Relaxed structures: TiAl

In TiAl, every Ti atom was replaced by Mg, Zr, Hf or Ta. Each began in the structure of TiAl, and the atoms and the lattice relaxed within its symmetry.

MgAl (P4/mmm), relaxed in r2SCAN (VASP):
{"group": "P4/mmm", "cell": {"a": 2.969, "c": 4.261}, "sites": [["Al", "1a", 0, 0, 0], ["Mg", "1d", 0.5, 0.5, 0.5]]}

MgAl (P4/mmm), relaxed in vdW-DF-cx (Quantum ESPRESSO):
{"group": "P4/mmm", "cell": {"a": 2.99, "c": 4.277}, "sites": [["Al", "1a", 0, 0, 0], ["Mg", "1d", 0.5, 0.5, 0.5]]}

ZrAl (P4/mmm), relaxed in r2SCAN (VASP):
{"group": "P4/mmm", "cell": {"a": 3.039, "c": 4.159}, "sites": [["Al", "1a", 0, 0, 0], ["Zr", "1d", 0.5, 0.5, 0.5]]}

ZrAl (P4/mmm), relaxed in vdW-DF-cx (Quantum ESPRESSO):
{"group": "P4/mmm", "cell": {"a": 3.019, "c": 4.135}, "sites": [["Al", "1a", 0, 0, 0], ["Zr", "1d", 0.5, 0.5, 0.5]]}

HfAl (P4/mmm), relaxed in vdW-DF-cx (Quantum ESPRESSO):
{"group": "P4/mmm", "cell": {"a": 2.977, "c": 4.125}, "sites": [["Al", "1a", 0, 0, 0], ["Hf", "1d", 0.5, 0.5, 0.5]]}

TaAl (P4/mmm), relaxed in vdW-DF-cx (Quantum ESPRESSO):
{"group": "P4/mmm", "cell": {"a": 2.804, "c": 4.172}, "sites": [["Al", "1a", 0, 0, 0], ["Ta", "1d", 0.5, 0.5, 0.5]]}

HfAl (P4/mmm), held on the lattice of TiAl, relaxed in r2SCAN (VASP):
{"group": "P4/mmm", "cell": {"a": 2.815, "c": 4.052}, "sites": [["Al", "1a", 0, 0, 0], ["Hf", "1d", 0.5, 0.5, 0.5]]}

HfAl (P4/mmm), held on the lattice of TiAl, relaxed in PBEsol (VASP):
{"group": "P4/mmm", "cell": {"a": 2.797, "c": 4.031}, "sites": [["Al", "1a", 0, 0, 0], ["Hf", "1d", 0.5, 0.5, 0.5]]}

HfAl (P4/mmm), held on the lattice of TiAl, relaxed in vdW-DF-cx (Quantum ESPRESSO):
{"group": "P4/mmm", "cell": {"a": 2.8, "c": 4.04}, "sites": [["Al", "1a", 0, 0, 0], ["Hf", "1d", 0.5, 0.5, 0.5]]}
